Relaxed structures from a DFT study of B on O's site in WO3 (P21/c)

They can include metastable forms and reference structures, such as a clean host or a free molecule. Learned potentials proposed many of the starting structures, and made any amorphous part.

A periodic cell (1 B, 119 O and 40 W atoms, charge +5), relaxed in r2SCAN:
160
Lattice="5.0934 -10.3897 7.7434 -10.3788 -5.1948 -7.7494 5.4774 -10.3897 -7.7316" pbc="T T T"
W -3.676 -14.579 -13.224
O -6.255 -11.406 -11.572
O -1.005 -16.563 -11.538
O -3.738 -14.761 -11.496
O 0.041 -18.39 -9.864
O -2.573 -17.982 -9.903
W 1.552 -14.197 -9.921
O 0.033 -13.191 -9.889
O -2.586 -12.815 -9.905
O -5.241 -13.205 -9.832
W -3.727 -14.151 -9.549
O -7.495 -10.171 -9.463
O -2.222 -10.21 -9.463
W -1.054 -21.946 -9.362
O -2.208 -20.567 -9.436
W -1.037 -16.81 -9.364
O 0.464 -15.78 -9.379
O -2.223 -15.401 -9.399
W -1.025 -11.574 -9.401
W -6.342 -11.55 -9.395
O -4.81 -10.57 -9.426
O -4.838 -15.785 -9.313
O 1.536 -19.163 -7.724
O -1.151 -17.181 -7.654
O 1.544 -13.972 -7.733
O -3.731 -13.881 -7.716
O -1.09 -11.968 -7.687
O -6.392 -11.914 -7.668
O -3.709 -8.749 -7.742
O -1.149 -22.313 -7.643
O 4.12 -11.99 -7.638
O -6.388 -6.828 -7.634
O 5.183 -10.065 -6.076
O -0.131 -20.483 -6.019
W 1.277 -19.345 -5.998
O -2.75 -15.759 -6.002
O 2.589 -15.809 -5.984
O -0.105 -15.341 -6.045
O 5.196 -15.338 -6.01
W 1.416 -14.379 -6.036
O -2.658 -10.608 -6.034
O 2.588 -10.599 -6.009
O -5.322 -10.092 -5.994
O -0.073 -10.146 -6.002
W 1.431 -9.153 -6.048
W -3.643 -9.105 -6.031
O -7.984 -5.392 -6.017
O -5.376 -4.996 -6.045
O 2.361 -21.218 -5.948
W -3.996 -14.223 -5.92
O 2.755 -23.473 -5.784
B 1.803 -22.444 -5.844
O 0.554 -22.996 -5.716
W -1.371 -22.019 -5.561
O 0.357 -17.857 -5.59
O -4.881 -12.693 -5.571
O 5.674 -12.674 -5.582
W -6.458 -11.451 -5.557
O 3.061 -8.021 -5.556
O 3.025 -18.464 -5.535
O -2.289 -18.39 -5.511
W 4.063 -16.969 -5.514
W -1.352 -16.818 -5.517
O -2.263 -13.211 -5.549
O 3.007 -13.219 -5.457
O 0.429 -12.747 -5.546
W -1.139 -11.808 -5.507
W 4.014 -11.757 -5.501
O -7.568 -8 -5.534
O -2.21 -7.993 -5.538
O -4.839 -7.573 -5.487
O 0.452 -7.519 -5.53
W -6.373 -6.648 -5.494
W -1.058 -6.501 -5.511
O 4.074 -21.797 -3.85
O 1.383 -19.736 -3.913
O -3.881 -14.619 -3.943
O 1.372 -14.607 -3.885
O 6.654 -14.544 -3.895
O -3.836 -9.398 -3.895
O 1.433 -9.37 -3.904
O -3.885 -4.227 -3.896
O 4.063 -16.584 -3.81
O -1.284 -16.497 -3.798
O -1.225 -11.426 -3.793
O -6.446 -11.344 -3.81
O 4.09 -11.329 -3.804
O -1.166 -6.147 -3.806
W 1.363 -19.364 -2.189
W 6.663 -19.347 -2.188
O 5.14 -18.361 -2.15
O 7.842 -17.975 -2.15
W -3.929 -14.255 -2.224
W 1.356 -14.195 -2.177
W 6.632 -14.164 -2.182
O 2.511 -12.799 -2.166
W -3.898 -8.995 -2.186
W 1.378 -8.966 -2.197
O -2.744 -7.603 -2.155
O 2.538 -7.579 -2.158
W 1.337 -3.776 -2.18
O -2.761 -2.402 -2.161
O -0.163 -18.353 -2.125
O -2.773 -17.973 -2.149
O 2.534 -17.991 -2.145
O -0.174 -13.189 -2.113
O 5.11 -13.166 -2.112
O -0.15 -7.981 -2.145
O -0.171 -2.762 -2.115
O -5.402 -13.226 -2.004
O -2.797 -12.869 -1.993
O 5.572 -20.966 -1.712
O 8.156 -20.576 -1.655
O 5.561 -15.763 -1.658
O 2.861 -15.403 -1.665
O -4.994 -10.593 -1.664
O 0.276 -10.575 -1.676
O -2.406 -10.221 -1.69
O 2.864 -10.192 -1.667
O 0.283 -5.381 -1.657
O -2.407 -5.008 -1.671
W -1.267 -16.794 -1.592
W 4.048 -16.774 -1.619
O -5.01 -15.752 -1.576
O 0.227 -15.768 -1.646
W -1.215 -11.584 -1.636
W 4.011 -11.592 -1.6
W -1.237 -6.389 -1.62
O -2.479 -15.395 -1.535
O 6.605 -19.159 -0.011
O 1.347 -13.986 0.008
O 6.63 -13.933 0.005
O 1.367 -8.717 -0.001
O 1.322 -3.571 -0.007
O 4.008 -17.185 0.088
O 3.902 -11.992 0.107
O -1.266 -11.916 0.11
O -1.301 -6.798 0.088
O 2.416 -15.824 1.726
O 5.003 -15.303 1.713
W 1.261 -14.447 1.698
W 6.445 -14.146 1.728
O 4.979 -10.103 1.702
W 1.423 -8.9 1.734
W 1.142 -3.851 1.711
O 7.609 -15.769 1.833
O 2.348 -10.582 1.76
O -0.265 -10.06 1.776
O 2.385 -5.36 1.797
O 5.454 -12.664 2.14
O 0.195 -12.776 2.198
W 3.749 -11.713 2.234
W -1.104 -11.57 2.154
O 2.904 -7.964 2.157
O 0.225 -7.509 2.179
O 2.786 -13.213 2.276
O 6.44 -14.527 3.845
O 1.26 -9.336 3.825
O 3.884 -11.325 3.94
W 3.817 -11.586 6.133

A periodic cell (1 B, 47 O and 16 W atoms, charge +5), relaxed in HSE06:
64
Lattice="0 -10.3897 0 10.5708 0 0.0118 5.0934 -5.1948 7.7434" pbc="T T T"
O 9.345 -6.797 0.043
O 4.038 -1.626 0.03
O 9.187 -1.562 0.016
O 3.889 -6.76 0.069
O 10.301 -10.066 1.621
W 6.451 -9.242 1.635
O 2.405 -10.657 1.678
O 5.007 -10.268 1.703
O 7.637 -5.442 1.654
O 5.036 -4.905 1.653
O 10.236 -4.949 1.718
W 11.648 -3.862 1.655
O 7.684 -10.662 1.781
O 2.167 -5.702 1.838
W 6.719 -3.842 1.758
B 1.606 -6.915 1.947
O 10.791 -2.285 1.95
O 2.545 -7.939 1.994
O 5.464 -7.607 2.027
W 9.184 -11.645 2.134
O 8.108 -8.067 2.054
O 10.93 -7.457 2.056
W 9.053 -6.576 2.117
W 4.172 -6.385 2.088
O 2.847 -2.959 2.051
W 11.853 -9.437 2.234
O 8.2 -2.875 2.175
O 5.558 -2.421 2.177
W 3.942 -1.548 2.152
O 6.516 -4.305 3.707
O 3.815 -11.547 3.83
O 9.289 -11.43 3.834
O 6.468 -9.334 3.756
O 9.096 -6.304 3.825
O 4.02 -6.234 3.808
O 11.734 -4.102 3.752
O 11.766 -9.644 3.939
W 6.46 -3.889 5.406
W 6.517 -9.096 5.481
O 12.96 -7.75 5.519
W 11.791 -3.896 5.485
O 5.01 -13.239 5.592
O 10.257 -13.18 5.646
O 7.639 -12.979 5.615
O 12.957 -12.934 5.609
O 5.002 -7.969 5.633
O 10.291 -8.015 5.592
O 7.682 -7.727 5.577
O 13.164 -5.187 5.835
O 5.266 -10.59 5.904
O 7.878 -10.392 5.851
W 11.756 -8.985 5.866
O 10.527 -5.388 5.914
W 9.181 -11.695 6.09
W 14.411 -11.659 6.073
O 13.159 -10.35 6.061
W 14.501 -6.466 6.057
W 9.079 -6.429 6.074
O 5.317 -5.318 6.134
O 7.827 -5.119 6.1
O 10.561 -10.563 6.157
O 11.696 -14.176 7.68
O 6.445 -8.98 7.682
O 11.789 -8.698 7.737

A periodic cell (1 B, 47 O and 16 W atoms, charge +4, net moment 1 μB), relaxed in HSE06:
64
Lattice="0 -10.3897 0 10.5708 0 0.0118 5.0934 -5.1948 7.7434" pbc="T T T"
O 6.536 -3.589 0.018
O 3.943 -6.628 0.072
O 4.143 -1.751 0.054
O 9.232 -1.408 0.088
O 2.425 -10.582 1.609
W 9.103 -6.587 1.594
O 7.801 -5.364 1.593
O 4.995 -10.224 1.666
W 1.304 -9.245 1.663
W 6.362 -9.016 1.679
W 11.657 -3.824 1.708
O 7.669 -10.478 1.841
O 10.335 -10.164 1.839
O 2.467 -5.247 1.814
O 10.357 -5.138 1.8
O 5.125 -5.027 1.865
W 6.514 -3.943 1.943
O 2.615 -7.923 2.149
O 7.99 -7.896 2.113
O 5.329 -7.585 2.088
O 8.051 -2.758 2.122
O 2.744 -2.72 2.089
O 10.656 -2.392 2.1
W 3.945 -1.415 2.084
W 9.024 -11.608 2.224
W 3.717 -6.466 2.224
O 5.449 -2.421 2.239
O 10.49 -7.569 2.648
O 6.4 -9.266 3.834
O 11.734 -4.057 3.846
O 3.859 -11.383 3.862
O 9.096 -11.407 3.947
O 11.632 -9.122 3.928
B 10.725 -8.108 3.877
O 3.806 -6.235 3.94
O 6.658 -4.203 3.853
O 10.214 -7.777 5.114
O 5.001 -13.207 5.443
W 6.424 -8.901 5.53
O 7.684 -7.584 5.542
W 11.699 -14.104 5.551
O 12.899 -12.744 5.599
W 6.544 -3.883 5.625
O 10.216 -13.086 5.659
O 7.633 -12.868 5.705
W 3.99 -11.719 5.683
O 4.938 -7.91 5.667
O 12.891 -7.596 5.739
O 5.283 -10.55 5.948
O 10.565 -5.356 5.949
O 10.533 -10.412 6.015
O 7.833 -10.223 6.003
W 11.942 -9.1 6.008
O 5.341 -5.34 6.008
O 13.187 -4.964 6.01
W 9.072 -11.516 6.107
O 13.256 -10.236 6.093
W 9.167 -6.447 6.145
W 14.361 -6.316 6.121
O 7.986 -5.102 6.085
O 6.307 -13.985 7.721
O 11.64 -14.003 7.707
O 14.463 -12.175 7.662
O 6.328 -8.834 7.722

A periodic cell (1 B, 47 O and 16 W atoms, charge +1), relaxed in HSE06:
64
Lattice="0 -10.3897 0 10.5708 0 0.0118 5.0934 -5.1948 7.7434" pbc="T T T"
O 9.198 -6.77 0.094
O 3.809 -6.716 0.062
O 3.816 -1.491 0.059
O 9.11 -1.534 0.059
O 5.372 -10.576 1.675
O 10.6 -10.503 1.712
W 1.259 -9.229 1.675
W 6.496 -9.129 1.659
W 6.571 -3.854 1.679
W 1.351 -3.772 1.706
O 7.977 -10.276 1.844
O 10.947 -5.652 1.792
O 5.457 -5.379 1.751
O 2.851 -4.92 1.849
O 2.803 -10.102 1.94
O 8.168 -5.006 1.88
O 5.035 -7.951 2.03
B 11.443 -6.896 1.967
O 5.075 -2.774 1.986
O 10.359 -2.786 2.031
O 2.117 -7.378 2.118
O 2.403 -2.349 2.12
W 3.975 -11.684 2.207
W 9.115 -11.715 2.22
O 7.75 -7.706 2.165
W 9.069 -6.524 2.179
W 4.007 -6.387 2.171
O 7.68 -2.462 2.238
O 6.379 -9.338 3.827
O 11.605 -9.257 3.799
O 6.412 -4.174 3.821
O 11.696 -4.128 3.82
O 4.036 -11.541 3.934
O 9.252 -11.478 3.932
O 9.331 -6.446 3.895
O 3.948 -6.294 3.905
W 11.826 -9.113 5.541
W 6.405 -9.011 5.533
W 6.555 -3.932 5.534
W 11.694 -3.814 5.54
O 7.596 -12.868 5.565
O 12.887 -12.864 5.598
O 7.594 -7.669 5.582
O 12.876 -7.674 5.564
O 4.927 -13.233 5.734
O 10.18 -13.198 5.686
O 4.89 -8.003 5.687
O 13.16 -10.334 5.834
O 10.214 -8.058 5.814
O 7.902 -5.127 5.844
O 7.849 -10.287 5.921
O 13.135 -5.092 5.933
O 10.551 -5.392 6.046
W 14.487 -11.761 6.091
W 9.083 -11.61 6.091
O 5.258 -10.58 6.069
O 10.547 -10.583 6.082
W 9.191 -6.56 6.091
W 14.372 -6.418 6.096
O 5.265 -5.385 6.063
O 6.45 -14.114 7.71
O 11.699 -14.052 7.694
O 6.412 -8.893 7.718
O 11.811 -8.917 7.702

A periodic cell (1 B, 47 O and 16 W atoms, charge +3), relaxed in HSE06:
64
Lattice="0 -10.3897 0 10.5708 0 0.0118 5.0934 -5.1948 7.7434" pbc="T T T"
O 4.018 -6.714 0.095
O 4.004 -1.59 0.094
O 9.314 -1.501 0.103
O 0.787 -8.336 0.374
B 10.33 -7.534 0.7
O 7.734 -5.358 1.542
O 2.407 -10.559 1.573
O 5.028 -10.227 1.725
W 6.541 -9.224 1.697
W 1.242 -4.025 1.685
W 6.552 -3.978 1.674
O 7.739 -10.565 1.809
O 2.506 -5.316 1.795
O 10.381 -5.13 1.762
O 5.098 -5.016 1.811
O 10.344 -10.198 1.921
W 1.326 -9.288 1.994
O 5.402 -7.639 2.146
O 8.042 -2.803 2.103
O 2.769 -2.741 2.138
O 10.721 -2.451 2.146
W 3.983 -1.455 2.1
W 9.219 -11.817 2.249
O 8.032 -7.952 2.214
O 2.662 -7.92 2.161
W 3.947 -6.58 2.244
W 9.045 -6.496 2.254
O 5.457 -2.424 2.255
O 6.646 -4.222 3.798
O 3.776 -11.333 3.861
O 6.497 -9.34 3.858
O 11.795 -9.264 3.86
O 11.784 -4.164 3.861
O 9.157 -11.544 3.959
O 3.925 -6.276 3.954
O 9.273 -6.275 3.971
O 4.953 -13.152 5.399
W 6.42 -3.775 5.455
O 12.917 -12.818 5.605
W 6.635 -9.065 5.57
O 7.644 -7.579 5.601
W 11.886 -3.901 5.576
O 10.259 -13.203 5.724
O 7.599 -12.845 5.735
W 11.675 -8.911 5.697
O 4.998 -7.954 5.716
O 10.208 -7.95 5.655
O 12.912 -7.637 5.702
W 3.81 -11.497 5.764
O 5.292 -10.549 5.929
O 10.61 -10.547 6.008
O 7.945 -10.259 5.969
O 13.223 -5.086 5.979
W 9.244 -11.739 6.114
O 13.191 -10.234 6.104
W 14.563 -6.493 6.13
W 9.077 -6.312 6.117
O 10.574 -5.354 6.061
O 5.345 -5.276 6.093
O 7.882 -4.993 6.168
O 11.749 -14.07 7.746
O 14.525 -12.121 7.667
O 6.419 -8.904 7.721
O 11.592 -8.763 7.709

A periodic cell (1 B, 47 O and 16 W atoms, charge +2, net moment 1 μB), relaxed in HSE06:
64
Lattice="0 -10.3897 0 10.5708 0 0.0118 5.0934 -5.1948 7.7434" pbc="T T T"
O 4.003 -6.718 0.094
O 4.002 -1.609 0.076
O 9.297 -1.503 0.094
O 0.776 -8.387 0.308
B 10.336 -7.575 0.677
O 2.445 -10.536 1.558
O 7.781 -5.364 1.558
O 5.083 -10.302 1.745
W 6.547 -9.114 1.707
W 1.245 -3.925 1.694
W 6.631 -3.934 1.677
O 7.75 -10.543 1.825
O 2.512 -5.301 1.812
O 10.414 -5.151 1.798
O 5.156 -5.07 1.85
O 10.373 -10.203 1.928
W 1.382 -9.24 1.97
O 5.331 -7.71 2.134
O 8.026 -2.775 2.108
O 2.731 -2.711 2.121
O 10.656 -2.482 2.121
W 4.014 -1.421 2.087
O 2.619 -7.909 2.153
O 8.012 -7.93 2.185
W 9.109 -6.466 2.242
W 3.954 -6.447 2.237
W 9.19 -11.701 2.253
O 5.415 -2.493 2.251
O 6.663 -4.226 3.822
O 3.773 -11.347 3.869
O 6.502 -9.35 3.87
O 11.779 -9.277 3.863
O 11.788 -4.154 3.871
O 9.148 -11.524 3.978
O 3.916 -6.271 3.967
O 9.266 -6.299 3.979
O 4.939 -13.17 5.383
W 6.413 -3.784 5.473
O 12.901 -12.815 5.622
W 6.63 -9.077 5.579
O 7.626 -7.581 5.606
W 11.881 -3.908 5.586
O 10.241 -13.219 5.721
O 7.584 -12.842 5.747
W 11.672 -8.93 5.676
O 4.982 -7.976 5.714
O 10.199 -7.973 5.66
O 12.899 -7.64 5.697
W 3.81 -11.509 5.756
O 5.3 -10.568 5.935
O 10.614 -10.567 6.019
O 7.95 -10.256 5.984
O 13.221 -5.084 5.986
W 9.238 -11.749 6.115
O 13.198 -10.235 6.095
W 14.551 -6.511 6.123
W 9.075 -6.325 6.105
O 10.576 -5.369 6.058
O 5.342 -5.3 6.087
O 7.886 -4.998 6.176
O 11.727 -14.061 7.737
O 14.533 -12.143 7.652
O 6.407 -8.9 7.714
O 11.611 -8.786 7.705

A periodic cell (1 B, 47 O and 16 W atoms, charge +5), relaxed in DD-RSH-CAM:
64
Lattice="0 -10.3897 0 10.5708 0 0.0118 5.0934 -5.1948 7.7434" pbc="T T T"
O 9.357 -6.725 0.042
O 4.03 -1.548 0.028
O 3.888 -6.697 0.054
O 10.333 -10.087 1.646
W 6.454 -9.246 1.642
O 2.436 -10.622 1.736
O 7.668 -5.416 1.714
O 5.059 -4.943 1.696
W 11.643 -3.869 1.66
O 7.724 -10.617 1.829
O 5.049 -10.3 1.76
O 10.256 -4.97 1.775
W 6.715 -3.853 1.764
O 2.521 -7.925 1.93
B 1.602 -6.915 1.925
O 2.168 -5.701 1.866
O 10.768 -2.309 1.901
O 8.092 -8.033 1.999
O 5.424 -7.64 1.978
O 10.935 -7.46 2.039
O 2.822 -2.934 2.003
W 9.185 -11.647 2.129
W 9.062 -6.578 2.125
W 4.165 -6.4 2.083
O 8.166 -2.84 2.125
O 5.524 -2.456 2.12
W 11.857 -9.422 2.246
W 3.935 -1.556 2.15
O 6.508 -4.236 3.708
O 3.819 -11.619 3.825
O 9.303 -11.488 3.819
O 6.476 -9.258 3.768
O 9.098 -6.377 3.825
O 4.013 -6.303 3.791
O 11.744 -4.039 3.764
O 11.76 -9.565 3.942
W 6.465 -3.877 5.402
W 6.523 -9.098 5.485
W 11.8 -3.899 5.489
O 5.068 -13.184 5.637
O 10.348 -7.962 5.638
O 7.734 -7.79 5.641
O 13.008 -7.803 5.578
O 10.308 -13.137 5.692
O 7.688 -13.033 5.659
O 13.006 -12.995 5.668
O 5.052 -7.92 5.679
O 7.825 -10.451 5.802
O 13.117 -5.242 5.789
O 5.205 -10.537 5.859
W 11.761 -8.987 5.875
O 10.469 -5.34 5.873
O 13.103 -10.411 6.01
O 7.772 -5.178 6.039
W 9.179 -11.692 6.08
W 14.406 -11.652 6.074
O 10.504 -10.516 6.1
W 14.5 -6.459 6.053
W 9.073 -6.424 6.073
O 5.264 -5.269 6.083
O 11.687 -14.247 7.693
O 6.429 -9.048 7.697
O 11.787 -8.784 7.743
O 14.284 -6.691 7.749

A periodic cell (1 B, 47 O and 16 W atoms, charge +4, net moment 1 μB), relaxed in DD-RSH-CAM:
64
Lattice="0 -10.3897 0 10.5708 0 0.0118 5.0934 -5.1948 7.7434" pbc="T T T"
O 6.524 -3.658 0.007
O 3.925 -6.546 0.063
O 4.163 -1.678 0.054
O 9.231 -1.322 0.075
W 9.113 -6.571 1.607
O 7.876 -5.304 1.638
O 2.492 -10.515 1.656
O 5.06 -10.279 1.735
W 1.313 -9.246 1.669
W 6.367 -9.025 1.681
W 11.661 -3.834 1.702
O 10.421 -5.181 1.828
O 7.731 -10.413 1.904
O 10.393 -10.209 1.886
O 2.526 -5.185 1.882
O 5.186 -5.089 1.901
W 6.514 -3.95 1.934
O 5.272 -7.638 2.015
O 2.698 -2.662 2.033
O 10.61 -2.44 2.028
O 2.545 -7.852 2.099
O 7.942 -7.836 2.056
O 7.994 -2.694 2.061
W 3.943 -1.423 2.087
W 9.027 -11.608 2.224
W 3.716 -6.465 2.221
O 5.391 -2.486 2.205
O 10.425 -7.603 2.664
O 6.391 -9.182 3.843
O 6.671 -4.14 3.849
O 3.841 -11.458 3.869
O 9.112 -11.488 3.939
O 11.633 -9.078 3.936
B 10.719 -8.083 3.888
O 3.819 -6.32 3.929
O 11.713 -3.979 3.851
O 10.257 -7.727 5.117
O 5.058 -13.151 5.484
W 6.426 -8.903 5.537
W 11.697 -14.103 5.554
O 7.74 -7.661 5.607
W 6.554 -3.885 5.615
O 10.268 -13.038 5.72
O 12.949 -12.811 5.659
W 3.987 -11.723 5.684
O 4.989 -7.867 5.727
O 7.685 -12.934 5.76
O 12.938 -7.657 5.79
O 5.217 -10.499 5.912
O 7.769 -10.297 5.93
O 5.289 -5.29 5.948
O 10.509 -5.311 5.912
O 13.134 -5.03 5.94
O 10.463 -10.358 5.975
W 11.935 -9.111 5.997
O 7.931 -5.168 6.033
W 9.065 -11.51 6.102
O 13.184 -10.297 6.05
W 9.165 -6.442 6.136
W 14.36 -6.312 6.113
O 6.294 -14.053 7.726
O 11.642 -14.085 7.717
O 14.478 -12.111 7.677
O 6.341 -8.914 7.725

A periodic cell (1 B, 47 O and 16 W atoms, charge +3), relaxed in DD-RSH-CAM:
64
Lattice="0 -10.3897 0 10.5708 0 0.0118 5.0934 -5.1948 7.7434" pbc="T T T"
O 6.655 -8.955 0.011
O 4.019 -6.642 0.079
O 4.011 -1.523 0.091
O 9.32 -1.418 0.092
O 0.729 -8.356 0.418
B 10.299 -7.533 0.692
O 2.455 -10.493 1.61
O 7.807 -5.288 1.566
W 6.547 -9.229 1.705
W 1.248 -4.041 1.692
W 6.552 -3.985 1.664
O 5.082 -10.276 1.787
O 10.444 -5.192 1.825
O 5.162 -5.072 1.844
O 7.793 -10.504 1.869
O 2.565 -5.261 1.857
O 10.401 -10.24 1.972
W 1.327 -9.273 2.018
O 7.98 -2.733 2.038
O 2.627 -7.871 2.117
O 5.358 -7.682 2.088
O 2.711 -2.686 2.074
O 10.663 -2.504 2.088
W 3.969 -1.46 2.093
W 9.214 -11.824 2.239
O 7.984 -7.897 2.166
W 3.944 -6.591 2.239
O 5.392 -2.483 2.212
W 9.042 -6.49 2.272
O 6.669 -4.164 3.783
O 9.162 -11.624 3.944
O 3.763 -11.404 3.853
O 6.494 -9.264 3.87
O 11.807 -9.19 3.866
O 3.938 -6.352 3.944
O 11.775 -4.097 3.868
O 9.241 -6.33 3.986
O 5.011 -13.109 5.422
W 6.436 -3.768 5.438
W 6.634 -9.074 5.576
W 11.889 -3.91 5.577
O 12.969 -12.88 5.658
W 11.682 -8.904 5.704
O 10.271 -7.892 5.685
O 7.695 -7.643 5.674
O 10.308 -13.156 5.775
O 7.643 -12.898 5.778
W 3.804 -11.507 5.751
O 5.045 -7.909 5.774
O 12.962 -7.698 5.758
O 5.229 -10.498 5.887
O 10.553 -10.499 5.945
O 7.887 -10.321 5.915
O 13.171 -5.149 5.922
O 10.516 -5.303 6.015
O 5.3 -5.229 6.035
W 9.247 -11.733 6.108
O 13.141 -10.298 6.058
W 14.569 -6.481 6.128
W 9.067 -6.306 6.117
O 7.829 -5.044 6.127
O 14.545 -12.077 7.658
O 6.413 -8.996 7.731
O 11.574 -8.835 7.701

A periodic cell (1 B, 47 O and 16 W atoms, charge +2, net moment 1 μB), relaxed in DD-RSH-CAM:
64
Lattice="0 -10.3897 0 10.5708 0 0.0118 5.0934 -5.1948 7.7434" pbc="T T T"
O 4.007 -6.637 0.079
O 4.014 -1.537 0.074
O 9.306 -1.416 0.082
O 0.716 -8.41 0.354
B 10.304 -7.573 0.671
O 2.498 -10.47 1.598
O 7.838 -5.304 1.582
W 6.549 -9.119 1.712
W 1.247 -3.938 1.698
W 6.624 -3.935 1.664
O 5.142 -10.359 1.818
O 7.806 -10.486 1.888
O 2.557 -5.258 1.877
O 10.465 -5.206 1.867
O 5.214 -5.131 1.891
O 10.44 -10.255 1.982
W 1.386 -9.222 1.991
O 7.968 -2.713 2.036
O 2.586 -7.863 2.109
O 7.965 -7.875 2.135
O 5.286 -7.757 2.07
O 2.678 -2.663 2.054
O 10.604 -2.537 2.062
W 4.004 -1.427 2.079
W 9.19 -11.71 2.245
W 3.961 -6.454 2.235
O 5.345 -2.558 2.204
W 9.105 -6.457 2.26
O 6.686 -4.163 3.807
O 3.756 -11.426 3.861
O 6.498 -9.264 3.881
O 11.793 -9.201 3.869
O 11.779 -4.079 3.879
O 9.153 -11.611 3.962
O 9.225 -6.354 3.994
O 3.933 -6.348 3.956
O 4.995 -13.128 5.41
W 6.429 -3.777 5.457
W 6.625 -9.082 5.586
W 11.882 -3.913 5.588
O 12.951 -12.874 5.68
W 3.804 -11.518 5.743
W 11.68 -8.922 5.681
O 10.26 -7.916 5.689
O 7.676 -7.641 5.686
O 10.288 -13.172 5.778
O 7.626 -12.893 5.796
O 5.027 -7.93 5.775
O 12.949 -7.697 5.754
O 5.238 -10.518 5.887
O 7.892 -10.315 5.923
O 13.172 -5.143 5.924
O 10.559 -10.518 5.952
O 13.15 -10.296 6.048
O 5.301 -5.252 6.028
O 10.522 -5.319 6.006
W 9.24 -11.738 6.108
W 14.556 -6.496 6.12
W 9.066 -6.318 6.103
O 7.836 -5.044 6.135
O 14.557 -12.097 7.642
O 11.729 -14.149 7.747
O 6.402 -8.998 7.726
O 11.59 -8.86 7.696

A periodic cell (1 B, 47 O and 16 W atoms, charge +1), relaxed in DD-RSH-CAM:
64
Lattice="0 -10.3897 0 10.5708 0 0.0118 5.0934 -5.1948 7.7434" pbc="T T T"
O 9.125 -1.403 0.044
O 9.267 -6.656 0.092
O 3.82 -6.581 0.054
O 3.922 -1.371 0.052
W 1.272 -9.253 1.692
W 6.48 -9.143 1.667
W 6.572 -3.864 1.678
W 1.339 -3.777 1.693
O 5.357 -10.556 1.847
O 10.594 -10.492 1.792
O 7.952 -10.289 1.925
O 5.029 -7.928 1.927
O 10.945 -5.641 1.91
O 5.434 -5.358 1.857
O 8.145 -5.026 1.92
O 2.829 -4.936 1.92
O 5.1 -2.76 1.945
O 2.781 -10.144 1.982
O 7.754 -7.715 2.028
O 2.101 -7.383 2.049
B 11.439 -6.884 1.976
O 10.371 -2.773 1.951
O 2.429 -2.377 1.976
O 7.709 -2.478 2.121
W 3.972 -11.714 2.21
W 9.109 -11.711 2.206
W 9.055 -6.533 2.172
W 3.999 -6.383 2.17
O 6.388 -9.157 3.831
O 11.641 -9.198 3.814
O 6.44 -4.061 3.829
O 11.708 -3.968 3.822
O 3.949 -11.671 3.929
O 9.233 -11.588 3.915
O 9.256 -6.552 3.883
O 3.925 -6.406 3.891
W 11.846 -9.134 5.548
W 6.406 -8.987 5.546
W 6.573 -3.949 5.542
W 11.692 -3.796 5.545
O 12.948 -7.748 5.646
O 7.669 -12.94 5.673
O 12.949 -12.928 5.735
O 7.662 -7.731 5.716
O 5.009 -13.165 5.801
O 10.25 -13.12 5.765
O 7.783 -10.353 5.82
O 13.105 -10.399 5.805
O 4.961 -7.927 5.772
O 7.831 -5.205 5.801
O 13.066 -5.158 5.836
O 5.194 -10.515 5.944
O 10.295 -7.984 5.855
O 10.484 -5.323 5.897
O 10.478 -10.509 5.993
O 5.19 -5.307 5.968
W 14.504 -11.76 6.089
W 9.065 -11.591 6.08
W 9.213 -6.56 6.082
W 14.353 -6.397 6.078
O 6.449 -14.214 7.731
O 11.671 -14.227 7.699
O 6.41 -9.038 7.717
O 11.787 -9.018 7.71

A periodic cell (48 O and 16 W atoms), relaxed in DD-RSH-CAM:
64
Lattice="0 -10.3897 0 10.5708 0 0.0118 5.0934 -5.1948 7.7434" pbc="T T T"
O 9.33 -6.775 0.04
O 3.936 -6.68 0.039
O 4.038 -1.592 0.034
O 9.219 -1.482 0.043
W 1.303 -9.238 1.661
W 6.395 -9.052 1.675
W 6.592 -4.043 1.668
W 1.112 -3.852 1.673
O 2.606 -10.459 1.75
O 5.174 -10.353 1.771
O 7.831 -10.388 1.801
O 10.471 -10.344 1.79
O 7.896 -5.262 1.752
O 2.543 -5.192 1.799
O 5.187 -5.154 1.78
O 10.462 -5.153 1.785
O 7.93 -7.863 2.077
O 2.636 -7.849 2.094
O 10.638 -7.758 2.131
O 5.289 -7.695 2.072
O 2.644 -2.671 2.082
O 7.923 -2.659 2.1
O 5.352 -2.562 2.137
O 10.577 -2.487 2.074
W 3.948 -11.844 2.208
W 9.044 -11.65 2.2
W 9.235 -6.65 2.209
W 3.758 -6.453 2.193
O 11.852 -9.378 3.848
O 6.466 -9.282 3.838
O 6.56 -4.194 3.843
O 11.743 -4.076 3.847
O 3.893 -11.535 3.907
O 9.109 -11.459 3.911
O 9.181 -6.352 3.909
O 3.83 -6.259 3.904
W 6.406 -8.985 5.538
W 11.692 -3.788 5.549
O 10.243 -13.125 5.643
O 7.666 -12.914 5.645
W 11.9 -9.169 5.559
O 4.956 -7.933 5.628
W 6.614 -3.973 5.553
O 5.018 -13.195 5.656
O 12.946 -12.903 5.674
O 10.307 -7.999 5.66
O 7.659 -7.709 5.662
O 12.952 -7.72 5.658
O 5.252 -10.541 5.96
O 10.52 -10.535 5.968
O 13.17 -10.37 5.97
O 7.824 -10.304 5.983
O 5.236 -5.341 5.965
O 10.533 -5.344 5.971
O 7.884 -5.176 5.961
O 13.107 -5.112 5.974
W 14.54 -11.788 6.07
W 9.071 -11.585 6.08
W 9.256 -6.596 6.067
W 14.356 -6.39 6.084
O 6.412 -14.138 7.703
O 11.608 -14.066 7.706
O 6.323 -8.869 7.704
O 11.696 -8.941 7.711
